Relaxed structures: BaNb2O6

In BaNb2O6, one O atom in 24 (site 2 of 3) was replaced by Si or Ge. All runs used one cell of 36 atoms, in which the atoms and the lattice relaxed.

Ge substituting for O (site 2 of 3) in BaNb2O6 (Pbam), 1 in 24, relaxed in HSE06:
36
Lattice="4.083 6.0472 0.1565 3.986 -5.9872 -0.0364 -4.1354 -0.1949 -11.1926" pbc="T T T"
O -2.102 1.584 -10.854
Ba 3.902 -0.049 -10.67
O 2.059 1.867 -10.73
Ba -0.107 -0.009 -10.346
Nb 1.784 -2.917 -9.606
O -0.024 -2.701 -9.644
Nb 1.834 3.14 -9.344
O -0.022 3.184 -9.326
O -2.062 -1.046 -8.782
O 1.974 -1.024 -8.793
O 1.885 -4.115 -8.155
O 2.011 1.948 -7.922
O -0.042 0.229 -7.357
Nb -2.332 0.063 -7.206
O 3.922 0.097 -7.187
Nb 1.76 0.003 -7.132
Ba -0.103 2.846 -6.161
O 1.806 -1.386 -5.862
O 1.949 4.614 -5.807
O 1.935 -4.894 -5.605
O 1.85 1.128 -5.374
Ba 4.082 2.784 -4.779
Nb 6.093 -0.404 -4.054
O 3.861 -0.304 -4.11
O -0.181 -0.339 -3.983
Nb 2.046 -0.176 -3.942
O 1.899 -1.987 -3.09
O 2.118 3.785 -3.078
O 1.888 0.931 -2.472
Ge 5.493 1.028 -2.082
O 4.05 2.23 -1.699
O 4.177 -3.194 -1.52
Nb 2.428 -2.805 -1.468
Nb 2.243 2.755 -1.513
O 6.321 -1.805 -0.255
O 1.976 -1.526 -0.121

Ge substituting for O (site 2 of 3) in BaNb2O6 (Pbam), 1 in 24, relaxed in PBEsol:
36
Lattice="3.9893 6.0409 0.0607 3.9085 -5.991 0.0174 -3.9942 -0.057 -10.9322" pbc="T T T"
Ba 3.883 0.046 -10.796
O -2.044 1.742 -10.55
O 2.106 1.917 -10.442
Ba -0.065 0.114 -10.116
Nb 1.84 -2.754 -9.31
O -0.015 -2.439 -9.314
O -0.023 3.281 -9.176
Nb 1.89 3.275 -9.17
O 2.062 -0.775 -8.666
O -2.108 -0.804 -8.648
O 1.804 -3.805 -7.723
O 2.034 2.232 -7.606
O -0.037 0.482 -7.335
Nb -2.156 0.276 -7.057
Nb 1.805 0.213 -7.023
O 3.874 0.387 -6.896
O 1.71 -1.255 -5.832
Ba -0.069 3.067 -5.825
O 2.05 4.728 -5.826
O 2.075 -4.841 -5.271
O 1.778 1.197 -5.153
Ba 3.959 2.786 -5.074
O 3.837 -0.481 -4.157
Nb 6.006 -0.426 -3.983
Nb 2.011 -0.244 -3.878
O -0.074 -0.441 -3.673
O 1.972 -2.178 -3.219
O 2.02 3.692 -3.176
O 2.099 0.803 -2.305
Ge 5.148 0.849 -2.01
O 4.097 2.425 -1.603
Nb 2.126 2.726 -1.553
O 4.039 -3.45 -1.543
Nb 2.25 -2.958 -1.523
O 6.072 -1.8 -0.315
O 1.935 -1.627 -0.192

Ge substituting for O (site 2 of 3) in BaNb2O6 (Pbam), 1 in 24, relaxed in r2SCAN:
36
Lattice="4.0182 6.1204 0.0715 3.924 -6.0614 0.0178 -4.0319 -0.0712 -10.9719" pbc="T T T"
Ba -0.117 -6.072 -10.885
O -2.058 1.77 -10.578
O 2.104 1.95 -10.443
Ba -0.075 0.084 -10.193
Nb 1.825 -2.816 -9.327
O -0.014 -2.493 -9.329
O -0.024 3.318 -9.186
Nb 1.87 3.296 -9.172
O -2.119 -0.84 -8.671
O 2.057 -0.803 -8.686
O 1.81 -3.874 -7.749
O 2.037 2.252 -7.609
O -0.036 0.466 -7.355
Nb 1.793 0.19 -7.053
Nb -2.194 0.25 -7.092
O 3.891 0.398 -6.938
O 1.719 -1.264 -5.856
Ba -0.08 3.073 -5.751
O 2.036 4.798 -5.84
O 2.045 -4.929 -5.308
O 1.79 1.184 -5.158
Ba 3.952 2.84 -5.218
O 3.834 -0.498 -4.154
Nb 6.03 -0.416 -3.979
Nb 2.023 -0.228 -3.86
O -0.104 -0.423 -3.687
O 1.961 -2.17 -3.203
O 2.046 3.726 -3.197
O 2.069 0.819 -2.299
Ge 5.231 0.92 -2.032
O 4.103 2.423 -1.618
Nb 2.159 2.789 -1.565
O 4.069 -3.437 -1.537
Nb 2.276 -2.974 -1.524
O 6.13 -1.835 -0.315
O 1.945 -1.657 -0.183
